Relaxed structures: C9H9ClO3

Hydrostatic pressure was applied to C9H9ClO3. The atoms and the lattice relaxed at each pressure.

C9H9ClO3 (P21), relaxed in r2SCAN+D3(BJ):
{"group": "P2_1", "cell": {"a": 6.219, "b": 6.91, "c": 10.482, "beta": 104.35}, "sites": [["C", "2a", 0.009, 0.4752, 0.0095], ["C", "2a", 0.021, 0.5186, 0.8817], ["C", "2a", 0.0872, 0.9028, 0.4139], ["C", "2a", 0.1798, 0.061, 0.342], ["C", "2a", 0.1942, 0.4938, 0.1134], ["C", "2a", 0.2223, 0.5739, 0.8573], ["C", "2a", 0.3932, 0.5544, 0.0889], ["C", "2a", 0.4094, 0.5927, 0.9619], ["C", "2a", 0.4211, 0.0969, 0.4124], ["Cl", "2a", 0.374, 0.0782, 0.7797], ["H", "2a", 0.0657, 0.6291, 0.4318], ["H", "2a", 0.0823, 0.1918, 0.3445], ["H", "2a", 0.1475, 0.9285, 0.9735], ["H", "2a", 0.1835, 0.4651, 0.2129], ["H", "2a", 0.2384, 0.6053, 0.7591], ["H", "2a", 0.4349, 0.138, 0.0567], ["H", "2a", 0.4377, 0.1268, 0.5164], ["H", "2a", 0.4793, 0.4704, 0.597], ["H", "2a", 0.482, 0.2211, 0.3676], ["O", "2a", 0.0033, 0.437, 0.4967], ["O", "2a", 0.122, 0.728, 0.3772], ["O", "2a", 0.176, 0.0073, 0.2112]]}

C9H9ClO3 (P21), relaxed in rVV10:
{"group": "P2_1", "cell": {"a": 6.21, "b": 6.936, "c": 10.433, "beta": 103.86}, "sites": [["C", "2a", 0.0087, 0.4754, 0.0129], ["C", "2a", 0.0211, 0.5195, 0.8837], ["C", "2a", 0.0898, 0.9002, 0.4145], ["C", "2a", 0.1827, 0.061, 0.3429], ["C", "2a", 0.1948, 0.4938, 0.117], ["C", "2a", 0.2237, 0.5745, 0.8581], ["C", "2a", 0.3948, 0.555, 0.0914], ["C", "2a", 0.4116, 0.5935, 0.9631], ["C", "2a", 0.4255, 0.0981, 0.4122], ["Cl", "2a", 0.3712, 0.0808, 0.7759], ["H", "2a", 0.0687, 0.6242, 0.4308], ["H", "2a", 0.0839, 0.1915, 0.3469], ["H", "2a", 0.1488, 0.9291, 0.9692], ["H", "2a", 0.1837, 0.4646, 0.2176], ["H", "2a", 0.2399, 0.6068, 0.7588], ["H", "2a", 0.4318, 0.139, 0.0566], ["H", "2a", 0.4428, 0.1278, 0.5175], ["H", "2a", 0.4731, 0.472, 0.5981], ["H", "2a", 0.4854, 0.2235, 0.3666], ["O", "2a", 0.004, 0.4316, 0.4949], ["O", "2a", 0.1268, 0.7251, 0.3761], ["O", "2a", 0.1786, 0.0092, 0.2093]]}

C9H9ClO3 (P21), at 0.5 GPa, relaxed in r2SCAN+D3(BJ) (doubtful: two programs disagree under rVV10):
{"group": "P2_1", "cell": {"a": 6.094, "b": 6.809, "c": 10.429, "beta": 104.16}, "sites": [["C", "2a", 0.0134, 0.4714, 0.0138], ["C", "2a", 0.0278, 0.5158, 0.8858], ["C", "2a", 0.0841, 0.8995, 0.4118], ["C", "2a", 0.1736, 0.0617, 0.3387], ["C", "2a", 0.2001, 0.4921, 0.1188], ["C", "2a", 0.2337, 0.5727, 0.8622], ["C", "2a", 0.4032, 0.5557, 0.0952], ["C", "2a", 0.4177, 0.1036, 0.4094], ["C", "2a", 0.4223, 0.594, 0.968], ["Cl", "2a", 0.362, 0.082, 0.772], ["H", "2a", 0.0701, 0.1921, 0.3397], ["H", "2a", 0.0799, 0.6221, 0.4361], ["H", "2a", 0.1464, 0.9227, 0.9701], ["H", "2a", 0.1873, 0.463, 0.2185], ["H", "2a", 0.2523, 0.6037, 0.7638], ["H", "2a", 0.4188, 0.1414, 0.0499], ["H", "2a", 0.4321, 0.1355, 0.5134], ["H", "2a", 0.4769, 0.4771, 0.5984], ["H", "2a", 0.4775, 0.2305, 0.3638], ["O", "2a", 0.0176, 0.4313, 0.5019], ["O", "2a", 0.1345, 0.7235, 0.3802], ["O", "2a", 0.1721, 0.0047, 0.208]]}

C9H9ClO3 (P21), at 0.5 GPa, relaxed in rVV10 (doubtful: two programs disagree under rVV10):
{"group": "P2_1", "cell": {"a": 6.096, "b": 6.844, "c": 10.397, "beta": 103.61}, "sites": [["C", "2a", 0.0133, 0.4719, 0.017], ["C", "2a", 0.0285, 0.5166, 0.8879], ["C", "2a", 0.0862, 0.8967, 0.4123], ["C", "2a", 0.1751, 0.0612, 0.3391], ["C", "2a", 0.2005, 0.4921, 0.122], ["C", "2a", 0.2353, 0.5738, 0.8632], ["C", "2a", 0.4044, 0.556, 0.0975], ["C", "2a", 0.42, 0.1055, 0.4084], ["C", "2a", 0.4242, 0.5949, 0.9693], ["Cl", "2a", 0.36, 0.082, 0.7686], ["H", "2a", 0.0699, 0.1908, 0.3413], ["H", "2a", 0.0834, 0.6175, 0.4354], ["H", "2a", 0.1473, 0.9237, 0.966], ["H", "2a", 0.1869, 0.4627, 0.2226], ["H", "2a", 0.2544, 0.6056, 0.7639], ["H", "2a", 0.4163, 0.1425, 0.0497], ["H", "2a", 0.4348, 0.1376, 0.5134], ["H", "2a", 0.4723, 0.4798, 0.6], ["H", "2a", 0.4779, 0.2333, 0.3616], ["O", "2a", 0.0188, 0.4258, 0.5005], ["O", "2a", 0.1395, 0.7205, 0.3794], ["O", "2a", 0.1735, 0.0058, 0.2059]]}

C9H9ClO3 (P21), at 1 GPa, relaxed in r2SCAN+D3(BJ) (doubtful: two programs disagree under rVV10):
{"group": "P2_1", "cell": {"a": 6.001, "b": 6.725, "c": 10.383, "beta": 103.89}, "sites": [["C", "2a", 0.0175, 0.4683, 0.0178], ["C", "2a", 0.0344, 0.5131, 0.8896], ["C", "2a", 0.0813, 0.8971, 0.4103], ["C", "2a", 0.1673, 0.0623, 0.3354], ["C", "2a", 0.2051, 0.4905, 0.1236], ["C", "2a", 0.2439, 0.5714, 0.8665], ["C", "2a", 0.4113, 0.5562, 0.1007], ["C", "2a", 0.4134, 0.1095, 0.4058], ["C", "2a", 0.4331, 0.5947, 0.9733], ["Cl", "2a", 0.3527, 0.0838, 0.7654], ["H", "2a", 0.0587, 0.1924, 0.3351], ["H", "2a", 0.0925, 0.6172, 0.4402], ["H", "2a", 0.1449, 0.9182, 0.9667], ["H", "2a", 0.19, 0.4614, 0.2234], ["H", "2a", 0.2648, 0.6021, 0.768], ["H", "2a", 0.4055, 0.144, 0.0441], ["H", "2a", 0.426, 0.1437, 0.5097], ["H", "2a", 0.4722, 0.238, 0.359], ["H", "2a", 0.477, 0.4826, 0.6006], ["O", "2a", 0.0297, 0.4268, 0.5062], ["O", "2a", 0.1455, 0.7207, 0.3832], ["O", "2a", 0.1674, 0.0022, 0.2048]]}

C9H9ClO3 (P21), at 1 GPa, relaxed in rVV10 (doubtful: two programs disagree under rVV10):
{"group": "P2_1", "cell": {"a": 6.021, "b": 6.754, "c": 10.356, "beta": 103.49}, "sites": [["C", "2a", 0.0212, 0.4686, 0.0222], ["C", "2a", 0.0381, 0.513, 0.8928], ["C", "2a", 0.0818, 0.8955, 0.4101], ["C", "2a", 0.1665, 0.0624, 0.3346], ["C", "2a", 0.2091, 0.4906, 0.1281], ["C", "2a", 0.2479, 0.5708, 0.8685], ["C", "2a", 0.4129, 0.1119, 0.4033], ["C", "2a", 0.4157, 0.556, 0.104], ["C", "2a", 0.4375, 0.5942, 0.9754], ["Cl", "2a", 0.3476, 0.0839, 0.7612], ["H", "2a", 0.0565, 0.192, 0.335], ["H", "2a", 0.1, 0.6142, 0.4421], ["H", "2a", 0.1416, 0.9195, 0.9611], ["H", "2a", 0.1938, 0.4622, 0.2288], ["H", "2a", 0.2687, 0.6015, 0.769], ["H", "2a", 0.4009, 0.1429, 0.0432], ["H", "2a", 0.4265, 0.1469, 0.5081], ["H", "2a", 0.4698, 0.2409, 0.3551], ["H", "2a", 0.476, 0.4853, 0.6035], ["O", "2a", 0.0358, 0.4224, 0.5075], ["O", "2a", 0.1536, 0.7192, 0.3846], ["O", "2a", 0.1656, 0.0024, 0.2016]]}

C9H9ClO3 (P21), at 1.5 GPa, relaxed in r2SCAN+D3(BJ) (doubtful: two programs disagree under rVV10):
{"group": "P2_1", "cell": {"a": 5.949, "b": 6.632, "c": 10.344, "beta": 103.77}, "sites": [["C", "2a", 0.0223, 0.4674, 0.0211], ["C", "2a", 0.0404, 0.5117, 0.8924], ["C", "2a", 0.0788, 0.8943, 0.409], ["C", "2a", 0.1621, 0.0626, 0.333], ["C", "2a", 0.2104, 0.491, 0.1274], ["C", "2a", 0.252, 0.5709, 0.8696], ["C", "2a", 0.4093, 0.1125, 0.4032], ["C", "2a", 0.4184, 0.5578, 0.1046], ["C", "2a", 0.4416, 0.5959, 0.9769], ["Cl", "2a", 0.3448, 0.0859, 0.761], ["H", "2a", 0.0508, 0.1934, 0.3321], ["H", "2a", 0.1037, 0.6123, 0.4443], ["H", "2a", 0.1416, 0.9167, 0.9636], ["H", "2a", 0.1942, 0.4625, 0.2274], ["H", "2a", 0.274, 0.6013, 0.7708], ["H", "2a", 0.3956, 0.1462, 0.0404], ["H", "2a", 0.4216, 0.1463, 0.5075], ["H", "2a", 0.4679, 0.2436, 0.3567], ["H", "2a", 0.4793, 0.4846, 0.6037], ["O", "2a", 0.0409, 0.4216, 0.5105], ["O", "2a", 0.1554, 0.7178, 0.3866], ["O", "2a", 0.1624, 0.9998, 0.2023]]}

C9H9ClO3 (P21), at 1.5 GPa, relaxed in rVV10 (doubtful: two programs disagree under rVV10):
{"group": "P2_1", "cell": {"a": 5.961, "b": 6.686, "c": 10.331, "beta": 103.31}, "sites": [["C", "2a", 0.0212, 0.4677, 0.0231], ["C", "2a", 0.0393, 0.5125, 0.8935], ["C", "2a", 0.0814, 0.8933, 0.4095], ["C", "2a", 0.1661, 0.0626, 0.334], ["C", "2a", 0.2099, 0.4907, 0.1293], ["C", "2a", 0.2512, 0.5722, 0.8695], ["C", "2a", 0.4143, 0.1123, 0.4031], ["C", "2a", 0.4182, 0.5581, 0.1055], ["C", "2a", 0.4413, 0.5968, 0.9768], ["Cl", "2a", 0.3444, 0.0868, 0.7593], ["H", "2a", 0.0546, 0.1931, 0.3344], ["H", "2a", 0.1036, 0.61, 0.4427], ["H", "2a", 0.1431, 0.9173, 0.9605], ["H", "2a", 0.1937, 0.4616, 0.23], ["H", "2a", 0.2729, 0.6035, 0.7699], ["H", "2a", 0.3957, 0.147, 0.0417], ["H", "2a", 0.4272, 0.1458, 0.5084], ["H", "2a", 0.4725, 0.2436, 0.3559], ["H", "2a", 0.4738, 0.4846, 0.6046], ["O", "2a", 0.0395, 0.4187, 0.5085], ["O", "2a", 0.157, 0.7164, 0.3847], ["O", "2a", 0.1659, 0.0014, 0.201]]}

C9H9ClO3 (P21), at 2 GPa, relaxed in r2SCAN+D3(BJ) (doubtful: two programs disagree under rVV10):
{"group": "P2_1", "cell": {"a": 5.88, "b": 6.569, "c": 10.322, "beta": 103.48}, "sites": [["C", "2a", 0.0229, 0.4653, 0.0224], ["C", "2a", 0.0432, 0.5102, 0.894], ["C", "2a", 0.0777, 0.8924, 0.4085], ["C", "2a", 0.1591, 0.0627, 0.3315], ["C", "2a", 0.211, 0.4904, 0.1293], ["C", "2a", 0.2574, 0.5709, 0.8716], ["C", "2a", 0.4079, 0.1154, 0.4014], ["C", "2a", 0.4217, 0.5589, 0.107], ["C", "2a", 0.4471, 0.5975, 0.9795], ["Cl", "2a", 0.3409, 0.0878, 0.758], ["H", "2a", 0.0445, 0.1934, 0.3299], ["H", "2a", 0.1103, 0.6088, 0.4462], ["H", "2a", 0.1431, 0.9135, 0.9628], ["H", "2a", 0.1928, 0.4617, 0.2291], ["H", "2a", 0.2813, 0.6013, 0.7729], ["H", "2a", 0.3882, 0.1494, 0.0373], ["H", "2a", 0.4188, 0.1496, 0.5056], ["H", "2a", 0.4661, 0.2482, 0.3547], ["H", "2a", 0.4782, 0.487, 0.6052], ["O", "2a", 0.0463, 0.4179, 0.5119], ["O", "2a", 0.1608, 0.9981, 0.201], ["O", "2a", 0.1613, 0.7159, 0.3879]]}

C9H9ClO3 (P21), at 2 GPa, relaxed in rVV10 (doubtful: two programs disagree under rVV10):
{"group": "P2_1", "cell": {"a": 5.902, "b": 6.624, "c": 10.311, "beta": 103.06}, "sites": [["C", "2a", 0.0221, 0.4658, 0.0244], ["C", "2a", 0.0419, 0.5112, 0.8949], ["C", "2a", 0.0803, 0.8915, 0.4088], ["C", "2a", 0.1631, 0.0628, 0.3325], ["C", "2a", 0.2109, 0.4901, 0.131], ["C", "2a", 0.256, 0.5719, 0.8712], ["C", "2a", 0.4125, 0.1153, 0.4013], ["C", "2a", 0.4213, 0.5589, 0.1075], ["C", "2a", 0.4463, 0.5981, 0.9789], ["Cl", "2a", 0.3408, 0.0883, 0.7567], ["H", "2a", 0.0486, 0.1933, 0.3323], ["H", "2a", 0.1099, 0.6064, 0.4445], ["H", "2a", 0.1439, 0.9145, 0.9597], ["H", "2a", 0.1929, 0.4607, 0.2316], ["H", "2a", 0.2796, 0.6035, 0.7717], ["H", "2a", 0.3891, 0.1496, 0.0391], ["H", "2a", 0.4243, 0.1493, 0.5066], ["H", "2a", 0.4704, 0.2483, 0.354], ["H", "2a", 0.4731, 0.4873, 0.606], ["O", "2a", 0.0449, 0.4152, 0.5103], ["O", "2a", 0.1627, 0.7144, 0.3861], ["O", "2a", 0.1643, 0.9998, 0.1997]]}
